Relaxed structures: NaAg3ZrSe2S2

In NaAg3ZrSe2S2, every Ag atom was replaced by Li, K, Cu or Au. Each began in the structure of NaAg3ZrSe2S2, and the atoms and the lattice relaxed within its symmetry.

NaAg3ZrSe2S2 (Cmm2), relaxed in r2SCAN (VASP):
{"group": "Cmm2", "cell": {"a": 8.669, "b": 8.869, "c": 6.196}, "sites": [["Ag", "2b", 0, 0.5, 0.9959], ["Ag", "4c", 0.25, 0.25, 0.4865], ["Na", "2a", 0, 0, 0.0438], ["S", "4e", 0, 0.2773, 0.2657], ["Se", "4d", 0.2434, 0.5, 0.7306], ["Zr", "2b", 0, 0.5, 0.4949]]}

NaAg3ZrSe2S2 (Cmm2), relaxed in LDA (Quantum ESPRESSO):
{"group": "Cmm2", "cell": {"a": 8.33, "b": 8.707, "c": 6.017}, "sites": [["Ag", "2b", 0, 0.5, 0.9938], ["Ag", "4c", 0.25, 0.25, 0.4874], ["Na", "2a", 0, 0, 0.0575], ["S", "4e", 0, 0.2764, 0.2586], ["Se", "4d", 0.2491, 0, 0.7317], ["Zr", "2b", 0, 0.5, 0.4933]]}

NaAg3ZrSe2S2 (Cmm2), relaxed in r2SCAN+SOC (our DFT code):
{"group": "Cmm2", "cell": {"a": 8.668, "b": 8.879, "c": 6.201}, "sites": [["Ag", "2b", 0, 0.5, 0.9954], ["Ag", "4c", 0.25, 0.25, 0.4869], ["Na", "2a", 0, 0, 0.0447], ["S", "4e", 0, 0.2776, 0.2656], ["Se", "4d", 0.2434, 0.5, 0.7302], ["Zr", "2b", 0, 0.5, 0.4945]]}

NaAg3ZrSe2S2 (Cmm2), relaxed in vdW-DF-cx (SIESTA):
{"group": "Cmm2", "cell": {"a": 8.443, "b": 9.039, "c": 6.169}, "sites": [["Ag", "2b", 0, 0.5, 0.9902], ["Ag", "4c", 0.25, 0.25, 0.4887], ["Na", "2a", 0, 0, 0.072], ["S", "4e", 0, 0.2822, 0.2582], ["Se", "4d", 0.2474, 0, 0.7264], ["Zr", "2b", 0, 0.5, 0.4911]]}

NaLi3ZrSe2S2 (Cmm2), relaxed in PBEsol (GPAW):
{"group": "Cmm2", "cell": {"a": 8.634, "b": 8.715, "c": 6.138}, "sites": [["Li", "2b", 0, 0.5, 0.0035], ["Li", "4c", 0.25, 0.25, 0.4823], ["Na", "2a", 0, 0, 0.034], ["S", "4e", 0, 0.2795, 0.2714], ["Se", "4d", 0.2378, 0.5, 0.7282], ["Zr", "2b", 0, 0.5, 0.4986]]}

NaLi3ZrSe2S2 (Cmm2), relaxed in LDA (Quantum ESPRESSO):
{"group": "Cmm2", "cell": {"a": 8.433, "b": 8.587, "c": 6.021}, "sites": [["Li", "2b", 0, 0.5, 0.0031], ["Li", "4c", 0.25, 0.25, 0.4822], ["Na", "2a", 0, 0, 0.0383], ["S", "4e", 0, 0.2778, 0.2678], ["Se", "4d", 0.2421, 0.5, 0.7301], ["Zr", "2b", 0, 0.5, 0.4984]]}

NaLi3ZrSe2S2 (Cmm2), relaxed in r2SCAN+SOC (our DFT code):
{"group": "Cmm2", "cell": {"a": 8.685, "b": 8.763, "c": 6.171}, "sites": [["Li", "2b", 0, 0.5, 0.004], ["Li", "4c", 0.25, 0.25, 0.4818], ["Na", "2a", 0, 0, 0.0329], ["S", "4e", 0, 0.2796, 0.2718], ["Se", "4d", 0.2375, 0.5, 0.7284], ["Zr", "2b", 0, 0.5, 0.499]]}

NaLi3ZrSe2S2 (Cmm2), relaxed in vdW-DF-cx (SIESTA):
{"group": "Cmm2", "cell": {"a": 8.723, "b": 8.841, "c": 6.209}, "sites": [["Li", "2b", 0, 0.5, 0.0027], ["Li", "4c", 0.25, 0.25, 0.484], ["Na", "2a", 0, 0, 0.0331], ["S", "4e", 0, 0.2809, 0.2721], ["Se", "4d", 0.2372, 0.5, 0.7271], ["Zr", "2b", 0, 0.5, 0.4978]]}

NaK3ZrSe2S2 (Cmm2), relaxed in PBEsol (GPAW):
{"group": "Cmm2", "cell": {"a": 9.613, "b": 12.171, "c": 7.836}, "sites": [["K", "2b", 0, 0.5, 0.0333], ["K", "4c", 0.25, 0.25, 0.5276], ["Na", "2a", 0, 0, 0.7782], ["S", "4e", 0, 0.3441, 0.3452], ["Se", "4d", 0.2197, 0.5, 0.7097], ["Zr", "2b", 0, 0.5, 0.5234]]}

NaK3ZrSe2S2 (Cmm2), relaxed in LDA (Quantum ESPRESSO):
{"group": "Cmm2", "cell": {"a": 9.492, "b": 11.906, "c": 7.687}, "sites": [["K", "2b", 0, 0.5, 0.0313], ["K", "4c", 0.25, 0.25, 0.5281], ["Na", "2a", 0, 0, 0.7856], ["S", "4e", 0, 0.3415, 0.3415], ["Se", "4d", 0.2212, 0.5, 0.7107], ["Zr", "2b", 0, 0.5, 0.5224]]}

NaK3ZrSe2S2 (Cmm2), relaxed in r2SCAN+SOC (our DFT code):
{"group": "Cmm2", "cell": {"a": 9.642, "b": 12.382, "c": 7.928}, "sites": [["K", "2b", 0, 0.5, 0.032], ["K", "4c", 0.25, 0.25, 0.5289], ["Na", "2a", 0, 0, 0.7827], ["S", "4e", 0, 0.3456, 0.3453], ["Se", "4d", 0.2206, 0.5, 0.7076], ["Zr", "2b", 0, 0.5, 0.5215]]}

NaK3ZrSe2S2 (Cmm2), relaxed in vdW-DF-cx (SIESTA):
{"group": "Cmm2", "cell": {"a": 9.681, "b": 12.059, "c": 7.811}, "sites": [["K", "2b", 0, 0.5, 0.0301], ["K", "4c", 0.25, 0.25, 0.5299], ["Na", "2a", 0, 0, 0.7855], ["S", "4e", 0, 0.3415, 0.3412], ["Se", "4d", 0.2194, 0.5, 0.7106], ["Zr", "2b", 0, 0.5, 0.5208]]}

NaCu3ZrSe2S2 (Cmm2), relaxed in PBEsol (GPAW):
{"group": "Cmm2", "cell": {"a": 7.757, "b": 8.655, "c": 5.711}, "sites": [["Cu", "2b", 0, 0.5, 0.9934], ["Cu", "4c", 0.25, 0.25, 0.4758], ["Na", "2a", 0, 0, 0.1095], ["S", "4e", 0, 0.2818, 0.2436], ["Se", "4d", 0.2331, 0, 0.7323], ["Zr", "2b", 0, 0.5, 0.4938]]}

NaCu3ZrSe2S2 (Cmm2), relaxed in LDA (Quantum ESPRESSO):
{"group": "Cmm2", "cell": {"a": 7.609, "b": 8.56, "c": 5.601}, "sites": [["Cu", "2b", 0, 0.5, 0.993], ["Cu", "4c", 0.25, 0.25, 0.4736], ["Na", "2a", 0, 0, 0.119], ["S", "4e", 0, 0.2816, 0.2391], ["Se", "4d", 0.229, 0, 0.7342], ["Zr", "2b", 0, 0.5, 0.4943]]}

NaCu3ZrSe2S2 (Cmm2), relaxed in r2SCAN+SOC (our DFT code):
{"group": "Cmm2", "cell": {"a": 7.929, "b": 8.637, "c": 5.789}, "sites": [["Cu", "2b", 0, 0.5, 0.9973], ["Cu", "4c", 0.25, 0.25, 0.4756], ["Na", "2a", 0, 0, 0.0886], ["S", "4e", 0, 0.2793, 0.2495], ["Se", "4d", 0.2386, 0, 0.7339], ["Zr", "2b", 0, 0.5, 0.4962]]}

NaCu3ZrSe2S2 (Cmm2), relaxed in vdW-DF-cx (SIESTA):
{"group": "Cmm2", "cell": {"a": 7.744, "b": 8.845, "c": 5.708}, "sites": [["Cu", "2b", 0, 0.5, 0.9887], ["Cu", "4c", 0.25, 0.25, 0.4748], ["Na", "2a", 0, 0, 0.137], ["S", "4e", 0, 0.2849, 0.2365], ["Se", "4d", 0.2284, 0, 0.7305], ["Zr", "2b", 0, 0.5, 0.4906]]}

NaAu3ZrSe2S2 (Cmm2), unstable to distortion according to a learned potential, relaxed in PBEsol (GPAW) (doubtful: two programs disagree under PBEsol):
{"group": "Cmm2", "cell": {"a": 8.362, "b": 8.814, "c": 6.06}, "sites": [["Au", "2b", 0, 0.5, 0.9894], ["Au", "4c", 0.25, 0.25, 0.4845], ["Na", "2a", 0, 0, 0.0705], ["S", "4e", 0, 0.2782, 0.2571], ["Se", "4d", 0.2463, 0, 0.7314], ["Zr", "2b", 0, 0.5, 0.494]]}

NaAu3ZrSe2S2 (Cmm2), unstable to distortion according to a learned potential, relaxed in LDA (Quantum ESPRESSO):
{"group": "Cmm2", "cell": {"a": 8.222, "b": 8.704, "c": 5.968}, "sites": [["Au", "2b", 0, 0.5, 0.9903], ["Au", "4c", 0.25, 0.25, 0.4826], ["Na", "2a", 0, 0, 0.0731], ["S", "4e", 0, 0.277, 0.2546], ["Se", "4d", 0.243, 0, 0.7334], ["Zr", "2b", 0, 0.5, 0.4953]]}

NaAu3ZrSe2S2 (Cmm2), unstable to distortion according to a learned potential, relaxed in r2SCAN+SOC (our DFT code):
{"group": "Cmm2", "cell": {"a": 8.45, "b": 8.823, "c": 6.093}, "sites": [["Au", "2b", 0, 0.5, 0.9899], ["Au", "4c", 0.25, 0.25, 0.4806], ["Na", "2a", 0, 0, 0.0647], ["S", "4e", 0, 0.2773, 0.2598], ["Se", "4d", 0.2478, 0, 0.7337], ["Zr", "2b", 0, 0.5, 0.4971]]}

NaAu3ZrSe2S2 (Cmm2), unstable to distortion according to a learned potential, relaxed in vdW-DF-cx (SIESTA):
{"group": "Cmm2", "cell": {"a": 8.295, "b": 9.039, "c": 6.088}, "sites": [["Au", "2b", 0, 0.5, 0.9842], ["Au", "4c", 0.25, 0.25, 0.4814], ["Na", "2a", 0, 0, 0.0994], ["S", "4e", 0, 0.2834, 0.2512], ["Se", "4d", 0.2378, 0, 0.7287], ["Zr", "2b", 0, 0.5, 0.4939]]}

NaAu3ZrSe2S2 (Cmm2), held on the lattice of NaAg3ZrSe2S2, relaxed in r2SCAN (VASP):
{"group": "Cmm2", "cell": {"a": 8.669, "b": 8.869, "c": 6.197}, "sites": [["Au", "2b", 0, 0.5, 0.9921], ["Au", "4c", 0.25, 0.25, 0.4785], ["Na", "2a", 0, 0, 0.0531], ["S", "4e", 0, 0.2773, 0.2664], ["Se", "4d", 0.2453, 0.5, 0.7331], ["Zr", "2b", 0, 0.5, 0.499]]}

NaAu3ZrSe2S2 (Cmm2), held on the lattice of NaAg3ZrSe2S2, relaxed in PBEsol (GPAW):
{"group": "Cmm2", "cell": {"a": 8.477, "b": 8.813, "c": 6.11}, "sites": [["Au", "2b", 0, 0.5, 0.9916], ["Au", "4c", 0.25, 0.25, 0.4836], ["Na", "2a", 0, 0, 0.0624], ["S", "4e", 0, 0.2776, 0.2606], ["Se", "4d", 0.2497, 0.5, 0.7313], ["Zr", "2b", 0, 0.5, 0.495]]}

NaAu3ZrSe2S2 (Cmm2), held on the lattice of NaAg3ZrSe2S2, relaxed in LDA (Quantum ESPRESSO):
{"group": "Cmm2", "cell": {"a": 8.33, "b": 8.707, "c": 6.018}, "sites": [["Au", "2b", 0, 0.5, 0.9923], ["Au", "4c", 0.25, 0.25, 0.4815], ["Na", "2a", 0, 0, 0.065], ["S", "4e", 0, 0.2766, 0.2582], ["Se", "4d", 0.2469, 0, 0.7334], ["Zr", "2b", 0, 0.5, 0.4965]]}

NaAu3ZrSe2S2 (Cmm2), held on the lattice of NaAg3ZrSe2S2, relaxed in r2SCAN+SOC (our DFT code):
{"group": "Cmm2", "cell": {"a": 8.667, "b": 8.88, "c": 6.201}, "sites": [["Au", "2b", 0, 0.5, 0.9919], ["Au", "4c", 0.25, 0.25, 0.4787], ["Na", "2a", 0, 0, 0.0537], ["S", "4e", 0, 0.2776, 0.2664], ["Se", "4d", 0.2452, 0.5, 0.7328], ["Zr", "2b", 0, 0.5, 0.4987]]}

NaAu3ZrSe2S2 (Cmm2), held on the lattice of NaAg3ZrSe2S2, relaxed in vdW-DF-cx (SIESTA):
{"group": "Cmm2", "cell": {"a": 8.441, "b": 9.04, "c": 6.169}, "sites": [["Au", "2b", 0, 0.5, 0.9877], ["Au", "4c", 0.25, 0.25, 0.4796], ["Na", "2a", 0, 0, 0.0844], ["S", "4e", 0, 0.2827, 0.2572], ["Se", "4d", 0.2437, 0, 0.7292], ["Zr", "2b", 0, 0.5, 0.4962]]}
